Relaxed structures: AuCoO2

In AuCoO2, one Co atom in 8 was replaced by Mn, Ni or Zn. All runs used one cell of 32 atoms, in which the atoms and the lattice relaxed.

AuCoO2 (P63/mmc), relaxed in r2SCAN (our DFT code):
{"group": "P6_3/mmc", "cell": {"a": 2.882, "c": 12.176}, "sites": [["Au", "2d", "1/3", "2/3", 0.75], ["Co", "2a", 0, 0, 0], ["O", "4f", "1/3", "2/3", 0.5778]]}

AuCoO2 (P63/mmc), relaxed in BEEF-vdW (VASP):
{"group": "P6_3/mmc", "cell": {"a": 2.936, "c": 12.39}, "sites": [["Au", "2d", "1/3", "2/3", 0.75], ["Co", "2a", 0, 0, 0], ["O", "4f", "1/3", "2/3", 0.5771]]}

Mn substituting for Co in AuCoO2 (P63/mmc), 1 in 8, spin-polarized, relaxed in r2SCAN (our DFT code):
{"group": "P-3m1", "cell": {"a": 5.791, "c": 12.221}, "sites": [["Au", "2d", "1/3", "2/3", 0.7497], ["Au", "6i", 0.1679, 0.3357, 0.2518], ["Co", "1b", 0, 0, 0.5], ["Co", "3e", 0, 0.5, 0], ["Co", "3f", 0, 0.5, 0.5], ["Mn", "1a", 0, 0, 0], ["O", "2d", "1/3", "2/3", 0.5776], ["O", "2d", "1/3", "2/3", 0.922], ["O", "6i", 0.1665, 0.333, 0.4231], ["O", "6i", 0.171, 0.3421, 0.0801]]}

Mn substituting for Co in AuCoO2 (P63/mmc), 1 in 8, spin-polarized, relaxed in PBEsol (our DFT code):
{"group": "P-3m1", "cell": {"a": 5.718, "c": 12.291}, "sites": [["Au", "2d", "1/3", "2/3", 0.7498], ["Au", "6i", 0.167, 0.334, 0.2521], ["Co", "1b", 0, 0, 0.5], ["Co", "3e", 0, 0.5, 0], ["Co", "3f", 0, 0.5, 0.5], ["Mn", "1a", 0, 0, 0], ["O", "2d", "1/3", "2/3", 0.5773], ["O", "2d", "1/3", "2/3", 0.9228], ["O", "6i", 0.1666, 0.3332, 0.4235], ["O", "6i", 0.1681, 0.3362, 0.0793]]}

Mn substituting for Co in AuCoO2 (P63/mmc), 1 in 8, spin-polarized, relaxed in BEEF-vdW (VASP):
{"group": "P-3m1", "cell": {"a": 5.887, "c": 12.464}, "sites": [["Au", "2d", "1/3", "2/3", 0.7498], ["Au", "6i", 0.1674, 0.3347, 0.2519], ["Co", "1b", 0, 0, 0.5], ["Co", "3e", 0, 0.5, 0], ["Co", "3f", 0, 0.5, 0.5], ["Mn", "1a", 0, 0, 0], ["O", "2d", "1/3", "2/3", 0.5771], ["O", "2d", "1/3", "2/3", 0.9228], ["O", "6i", 0.1666, 0.3332, 0.4237], ["O", "6i", 0.1685, 0.3369, 0.079]]}

Ni substituting for Co in AuCoO2 (P63/mmc), 1 in 8, spin-polarized, relaxed in r2SCAN (our DFT code):
{"group": "P-3m1", "cell": {"a": 5.787, "c": 12.138}, "sites": [["Au", "2d", "1/3", "2/3", 0.75], ["Au", "6i", 0.1682, 0.3363, 0.25], ["Co", "1b", 0, 0, 0.5], ["Co", "3e", 0, 0.5, 0], ["Co", "3f", 0, 0.5, 0.5], ["Ni", "1a", 0, 0, 0], ["O", "2d", "1/3", "2/3", 0.5776], ["O", "2d", "1/3", "2/3", 0.9219], ["O", "6i", 0.1664, 0.3327, 0.4223], ["O", "6i", 0.1713, 0.3426, 0.0795]]}

Ni substituting for Co in AuCoO2 (P63/mmc), 1 in 8, spin-polarized, relaxed in PBEsol (our DFT code):
{"group": "P-3m1", "cell": {"a": 5.735, "c": 12.153}, "sites": [["Au", "2d", "1/3", "2/3", 0.7499], ["Au", "6i", 0.1677, 0.3354, 0.2503], ["Co", "1b", 0, 0, 0.5], ["Co", "3e", 0, 0.5, 0], ["Co", "3f", 0, 0.5, 0.5], ["Ni", "1a", 0, 0, 0], ["O", "2d", "1/3", "2/3", 0.5772], ["O", "2d", "1/3", "2/3", 0.9225], ["O", "6i", 0.1664, 0.3328, 0.4228], ["O", "6i", 0.1696, 0.3393, 0.0786]]}

Ni substituting for Co in AuCoO2 (P63/mmc), 1 in 8, spin-polarized, relaxed in BEEF-vdW (VASP):
{"group": "P-3m1", "cell": {"a": 5.89, "c": 12.367}, "sites": [["Au", "2d", "1/3", "2/3", 0.7499], ["Au", "6i", 0.1678, 0.3356, 0.2502], ["Co", "1b", 0, 0, 0.5], ["Co", "3e", 0, 0.5, 0], ["Co", "3f", 0, 0.5, 0.5], ["Ni", "1a", 0, 0, 0], ["O", "2d", "1/3", "2/3", 0.577], ["O", "2d", "1/3", "2/3", 0.9225], ["O", "6i", 0.1664, 0.3329, 0.4229], ["O", "6i", 0.1701, 0.3403, 0.0785]]}

Ni substituting for Co in AuCoO2 (P63/mmc), 1 in 8, spin-polarized, relaxed in r2SCAN+rVV10 (our DFT code):
{"group": "P-3m1", "cell": {"a": 5.76, "c": 12.117}, "sites": [["Au", "2d", "1/3", "2/3", 0.75], ["Au", "6i", 0.1681, 0.3362, 0.2501], ["Co", "1b", 0, 0, 0.5], ["Co", "3e", 0, 0.5, 0], ["Co", "3f", 0, 0.5, 0.5], ["Ni", "1a", 0, 0, 0], ["O", "2d", "1/3", "2/3", 0.5778], ["O", "2d", "1/3", "2/3", 0.9217], ["O", "6i", 0.1664, 0.3327, 0.4221], ["O", "6i", 0.1712, 0.3424, 0.0798]]}

Zn substituting for Co in AuCoO2 (P63/mmc), 1 in 8, spin-polarized, relaxed in r2SCAN (our DFT code):
{"group": "P-3m1", "cell": {"a": 5.815, "c": 12.099}, "sites": [["Au", "2d", "1/3", "2/3", 0.7499], ["Au", "6i", 0.1688, 0.3375, 0.2504], ["Co", "1b", 0, 0, 0.5], ["Co", "3e", 0, 0.5, 0], ["Co", "3f", 0, 0.5, 0.5], ["O", "2d", "1/3", "2/3", 0.5772], ["O", "2d", "1/3", "2/3", 0.9216], ["O", "6i", 0.1662, 0.3323, 0.4225], ["O", "6i", 0.1757, 0.3513, 0.0809], ["Zn", "1a", 0, 0, 0]]}

Zn substituting for Co in AuCoO2 (P63/mmc), 1 in 8, spin-polarized, relaxed in PBEsol (our DFT code):
{"group": "P-3m1", "cell": {"a": 5.775, "c": 12.089}, "sites": [["Au", "2d", "1/3", "2/3", 0.7496], ["Au", "6i", 0.1686, 0.3373, 0.2509], ["Co", "1b", 0, 0, 0.5], ["Co", "3e", 0, 0.5, 0], ["Co", "3f", 0, 0.5, 0.5], ["O", "2d", "1/3", "2/3", 0.5767], ["O", "2d", "1/3", "2/3", 0.9221], ["O", "6i", 0.166, 0.3321, 0.423], ["O", "6i", 0.1762, 0.3525, 0.0807], ["Zn", "1a", 0, 0, 0]]}

Zn substituting for Co in AuCoO2 (P63/mmc), 1 in 8, spin-polarized, relaxed in BEEF-vdW (VASP):
{"group": "P-3m1", "cell": {"a": 5.93, "c": 12.309}, "sites": [["Au", "2d", "1/3", "2/3", 0.7496], ["Au", "6i", 0.1687, 0.3375, 0.2505], ["Co", "1b", 0, 0, 0.5], ["Co", "3e", 0, 0.5, 0], ["Co", "3f", 0, 0.5, 0.5], ["O", "2d", "1/3", "2/3", 0.5766], ["O", "2d", "1/3", "2/3", 0.9219], ["O", "6i", 0.1661, 0.3322, 0.4231], ["O", "6i", 0.176, 0.352, 0.0802], ["Zn", "1a", 0, 0, 0]]}

Zn substituting for Co in AuCoO2 (P63/mmc), 1 in 8, spin-polarized, relaxed in r2SCAN+rVV10 (our DFT code):
{"group": "P-3m1", "cell": {"a": 5.788, "c": 12.079}, "sites": [["Au", "2d", "1/3", "2/3", 0.7499], ["Au", "6i", 0.1686, 0.3373, 0.2505], ["Co", "1b", 0, 0, 0.5], ["Co", "3e", 0, 0.5, 0], ["Co", "3f", 0, 0.5, 0.5], ["O", "2d", "1/3", "2/3", 0.5774], ["O", "2d", "1/3", "2/3", 0.9214], ["O", "6i", 0.1662, 0.3323, 0.4223], ["O", "6i", 0.1755, 0.3511, 0.0812], ["Zn", "1a", 0, 0, 0]]}
